Triclinic CuHg2GaTe2S2 from first principles

CuHg2GaTe2S2 was derived from CuHg2GaTe4 (I-4) by replacing 50% of the Te by S in an ordered pattern.

Our DFT code relaxed the cell in r2SCAN, with our DFT code's soft PAW datasets, plane waves to 500 eV, Gaussian smearing of 0.02 eV. A copy was also relaxed with the hybrid HSE06 (our DFT code) and PBEsol (our DFT code).

Computing times, on virtual CPUs of a shared AMD EPYC server
Method | k-points | One run
r2SCAN (our DFT code) | 6×6×6 | 2.8 min on 2 CPUs
PBEsol (our DFT code) | 6×6×6 | 3.5 min on 1 CPU
r2SCAN+D3(BJ)-ATM (our DFT code) | 6×6×6 | 2.7 min on 1 CPU
TPSSh (VASP) | 3×3×3 | not given
HSE06 (our DFT code) | 3×3×3 | 3.1 min on 1 CPU
One run is the wall time to compute the 8-atom cell from scratch, at fixed geometry with those k-points, plus any analysis of its bands, orbitals and charges, which differs between methods. Semilocal runs correct the energies, forces and stresses of HSE06 (our DFT code) for a coarse k-mesh, and a single run's time leaves them out.

Spin-orbit coupling is left out of the properties listed below, though the crystal holds Hg and Te. The formation energy's elemental references include the S8 molecule. The HSE06 k-mesh is coarse, which can put its gap about 0.1 eV off.

Band gap (eV): r2SCAN gives 0.16, HSE06 gives 0.71
Formation energy (eV/atom): r2SCAN gives −0.352, HSE06 gives −0.394, PBEsol gives −0.279
Volume per atom (Å³): r2SCAN gives 26.23, HSE06 gives 26.35, PBEsol gives 25.58
Bulk modulus (GPa): PBEsol gives 58
Harmonic-mean electron mass (m_e): HSE06 gives 0.076
Harmonic-mean hole mass (m_e): HSE06 gives 0.18

The r2SCAN gap is so narrow that the bands may be crossed or inverted. GAM in the program VASP disagrees on the volume per atom, giving 28.89 Å³.

At 0 K, r2SCAN finds no imaginary vibration at the zone centre. Its r2SCAN energy of mixing from CuHg2GaTe4 and CuHg2GaS4 in the I-4 structure is +23 meV/atom.

Triclinic, P1 (No. 1), with a = 5.988 Å, b = 6.000 Å, c = 7.124 Å, α = 65.8°, β = 66.4°, γ = 90.0°
Cu (0.944, 0.008, 0.000)
Ga (0.758, 0.215, 0.500)
S (0.661, 0.125, 0.251), (0.880, 0.911, 0.745)
Te (0.090, 0.634, 0.240), (0.367, 0.324, 0.765)
Hg (0.534, 0.512, 0.999), (0.266, 0.771, 0.499)